Relaxed structures: Cu

Films of Cu with (001) faces were cut to different thicknesses. Each has the bulk's composition, and bare surfaces. The in-plane lattice was held at the bulk's, and all atoms relaxed.

The (001) surface of Cu (Fm-3m), 3.6 Å film, relaxed in r2SCAN (our DFT code):
2
Lattice="2.5291 0 0 0 2.5291 0 0 0 14.7834" pbc="T T F"
Cu 1.265 1.265 6.547
Cu 0 0 8.237

The (001) surface of Cu (Fm-3m), 3.6 Å film, relaxed in PBEsol (Quantum ESPRESSO):
2
Lattice="2.5157 0 0 0 2.5157 0 0 0 14.7834" pbc="T T F"
Cu 1.258 1.258 6.542
Cu 0 0 8.242

The (001) surface of Cu (Fm-3m), 3.6 Å film, relaxed in r2SCAN+rVV10 (our DFT code):
2
Lattice="2.5181 0 0 0 2.5181 0 0 0 14.7834" pbc="T T F"
Cu 1.259 1.259 6.545
Cu 0 0 8.239

The (001) surface of Cu (Fm-3m), 8.9 Å film, relaxed in r2SCAN (our DFT code):
5
Lattice="2.5291 0 0 0 2.5291 0 0 0 20.1336" pbc="T T F"
Cu 1.265 1.265 6.55
Cu 0 0 8.274
Cu 1.265 1.265 10.067
Cu 0 0 11.859
Cu 1.265 1.265 13.583

The (001) surface of Cu (Fm-3m), 8.9 Å film, relaxed in r2SCAN+rVV10 (our DFT code):
5
Lattice="2.5181 0 0 0 2.5181 0 0 0 20.1336" pbc="T T F"
Cu 1.259 1.259 6.554
Cu 0 0 8.28
Cu 1.259 1.259 10.067
Cu 0 0 11.854
Cu 1.259 1.259 13.58

The (001) surface of Cu (Fm-3m), 14.3 Å film, relaxed in r2SCAN (our DFT code):
8
Lattice="2.5291 0 0 0 2.5291 0 0 0 25.4839" pbc="T T F"
Cu 1.265 1.265 6.534
Cu 0 0 8.265
Cu 1.265 1.265 10.059
Cu 0 0 11.848
Cu 1.265 1.265 13.635
Cu 0 0 15.425
Cu 1.265 1.265 17.219
Cu 0 0 18.95

The (001) surface of Cu (Fm-3m), 14.3 Å film, relaxed in PBEsol (Quantum ESPRESSO):
8
Lattice="2.5157 0 0 0 2.5157 0 0 0 25.4839" pbc="T T F"
Cu 1.258 1.258 6.54
Cu 0 0 8.274
Cu 1.258 1.258 10.064
Cu 0 0 11.85
Cu 1.258 1.258 13.634
Cu 0 0 15.42
Cu 1.258 1.258 17.21
Cu 0 0 18.943

The (001) surface of Cu (Fm-3m), 14.3 Å film, relaxed in r2SCAN+rVV10 (our DFT code):
8
Lattice="2.5181 0 0 0 2.5181 0 0 0 25.4839" pbc="T T F"
Cu 1.259 1.259 6.55
Cu 0 0 8.282
Cu 1.259 1.259 10.069
Cu 0 0 11.852
Cu 1.259 1.259 13.632
Cu 0 0 15.415
Cu 1.259 1.259 17.202
Cu 0 0 18.934

The (001) surface of Cu (Fm-3m), 19.6 Å film, relaxed in r2SCAN (our DFT code):
11
Lattice="2.5291 0 0 0 2.5291 0 0 0 30.8341" pbc="T T F"
Cu 1.265 1.265 6.541
Cu 0 0 8.272
Cu 1.265 1.265 10.064
Cu 0 0 11.852
Cu 1.265 1.265 13.635
Cu 0 0 15.417
Cu 1.265 1.265 17.199
Cu 0 0 18.982
Cu 1.265 1.265 20.77
Cu 0 0 22.562
Cu 1.265 1.265 24.293

The (001) surface of Cu (Fm-3m), 19.6 Å film, relaxed in PBEsol (Quantum ESPRESSO):
11
Lattice="2.5157 0 0 0 2.5157 0 0 0 30.8341" pbc="T T F"
Cu 1.258 1.258 6.535
Cu 0 0 8.273
Cu 1.258 1.258 10.064
Cu 0 0 11.851
Cu 1.258 1.258 13.634
Cu 0 0 15.417
Cu 1.258 1.258 17.2
Cu 0 0 18.983
Cu 1.258 1.258 20.77
Cu 0 0 22.561
Cu 1.258 1.258 24.299

The (001) surface of Cu (Fm-3m), 19.6 Å film, relaxed in r2SCAN+rVV10 (our DFT code):
11
Lattice="2.5181 0 0 0 2.5181 0 0 0 30.8341" pbc="T T F"
Cu 1.259 1.259 6.567
Cu 0 0 8.299
Cu 1.259 1.259 10.084
Cu 0 0 11.866
Cu 1.259 1.259 13.641
Cu 0 0 15.417
Cu 1.259 1.259 17.193
Cu 0 0 18.969
Cu 1.259 1.259 20.75
Cu 0 0 22.535
Cu 1.259 1.259 24.267
